Crystal record: CrCdInF6 (P312)

CrCdInF6 was built from MoZnInF6 (P312) by replacing Zn by Cd, then replacing Mo by Cr.

Method
The geometry is from r2SCAN (our DFT code, 500 eV cutoff) under symmetry constraints. Values from the hybrid HSE06 (our DFT code) and PBEsol (our DFT code) follow a separate relaxation.

Computing times, on virtual CPUs of a shared AMD EPYC server
Method | k-points | One run
r2SCAN (our DFT code) | 6×6×6 | 92 s on 1 CPU
PBEsol (our DFT code) | 6×6×6 | 56 s on 1 CPU
LAK (VASP) | 6×6×6 | not given
MS-PBEl (VASP) | 6×6×6 | not given
CAM-B3LYP (VASP) | 3×3×3 | not given
HSE06 (our DFT code) | 6×6×6 | 84 s on 8 CPUs
PBEsol+DMFT (w2dynamics) | 8×8×6 | not given
One run is the wall time to compute the 9-atom cell from scratch, at fixed geometry with those k-points, plus any analysis of its bands, orbitals and charges, which differs between methods. DMFT's k-points and times are for primitive cells, which can have fewer atoms, and one run covers its bands and all the iterations of its loop.

Bulk CrCdInF6 was computed with parallel spins. At its relaxed geometry under PBEsol, the lower of two antiparallel starts ends within 15 meV per magnetic atom, so the true order is left open.

Structure
The crystal is trigonal (P312). Its primitive cell in extended XYZ format, in Å:
9
Lattice="5.6223 0 0 -2.8111 4.869 0 0 0 5.6386" pbc="T T T"
F 1.945 0.29 1.076
F 4.398 1.539 1.076
F 2.09 3.04 1.076
F 3.532 3.04 4.563
F 3.677 0.29 4.563
F 1.224 1.539 4.563
Cd 0 0 0
Cr 2.811 1.623 0
In 0 3.246 2.819

Cr has 6 F at 1.92 Å; Cd has 6 F at 2.24 Å; In has 6 F at 2.73 Å.

Properties
Property | r2SCAN | HSE06 | PBEsol
Band gap (eV) | 2.71 | 4.28 | 1.75
Formation energy (eV/atom) | −2.578 | −2.511 | −2.233
Spin moment per atom (μB) | 0.33 | 0.33 | 0.33
Volume per atom (Å³) | 17.15 | 17.93 | 16.94
Bulk modulus (GPa) | n/a | 31 | 34
Harmonic-mean electron mass (m_e) | 1.572 | 1.433 | 1.539

In r2SCAN the conduction edge is mainly Cr d. CAM-B3LYP typically makes a semiconductor's gap 2.5 eV too wide. The hybrid CAM-B3LYP in the program VASP disagrees on the band gap, giving 7.06 eV. Dynamical mean-field theory (PBEsol+DMFT in w2dynamics; U = 5.7 eV and J = 0.7 eV on Cr d; a static U of 12 eV on F p) describes the paramagnet at 600 K. Such results depend on U and J, and a gap is typically 0.6 eV off. The paramagnet is an insulator, whose states are 1% Cr d just below the gap and 90% just above. It has a gap of about 2.9 eV and unscreened d moments of up to 2.9 μB.

Stability
At 0 K, r2SCAN finds no imaginary vibration at the zone centre.